Ba2HfTiSe6 (P4mm)

This crystal was modelled from Ba2HfTiO6 (Pm; itself made from BaTiO3 by substitution) by replacing O by Se.

How was it computed?
The geometry is from r2SCAN (VASP, 520 eV cutoff) under symmetry constraints. Values from PBEsol (Quantum ESPRESSO) and the machine-learned potential SevenNet-l3i5 follow a separate relaxation.

Computing times, on virtual CPUs of a shared Intel Xeon server
Method | k-points | One run
r2SCAN (VASP) | 6×5×5 | not given
r2SCAN (GPAW) | 6×5×5 | 12 min on 8 CPUs
PBEsol (Quantum ESPRESSO) | 6×5×5 | not given
MS2 (VASP) | 6×5×5 | not given
HSE06 (VASP) | 6×6×6 | not given
SevenNet-l3i5 | n/a | under 1 s on 1 CPU
One run is the wall time to compute the 10-atom cell from scratch, at fixed geometry with those k-points, plus any analysis of its bands, orbitals and charges, which differs between methods. HSE06 (VASP) takes its exact exchange from every second k-point along each axis.

A machine-learned potential finds that this structure, once disturbed, distorts and gains at least 32 meV per atom. The density of states is a broadened average over interpolated bands, and can be 20% or more from the value at the Fermi level itself.

Where are the atoms?
The crystal is tetragonal (P4mm). Its primitive cell in extended XYZ format, in Å:
10
Lattice="5.219 0 0.0107 0 7.2276 0 -0.0148 0 7.2276" pbc="T T T"
Se 2.498 1.844 1.817
Se 5.165 0 3.666
Se 2.498 5.384 1.817
Se 2.491 5.384 5.504
Se 5.199 3.614 0.052
Se 2.491 1.844 5.504
Ti 2.86 3.614 0.048
Ba 5.189 0 0.052
Ba 5.182 3.614 3.666
Hf 2.607 0 3.661

What is known of its stability?
At 0 K, SevenNet-l3i5 finds it unstable, with imaginary vibration at the zone centre (down to 53i cm⁻¹).

What does the calculation predict?
Formation energy (eV/atom): r2SCAN gives −1.766, PBEsol gives −1.519, SevenNet-l3i5 gives −1.515
Volume per atom (Å³): r2SCAN gives 27.26, PBEsol gives 26.32, SevenNet-l3i5 gives 27.80
Density of states at E_F (states/eV per atom): r2SCAN gives 0.06, PBEsol gives 0.12

It has no band gap in r2SCAN, and the states at the Fermi level are mainly Se p and Ti d.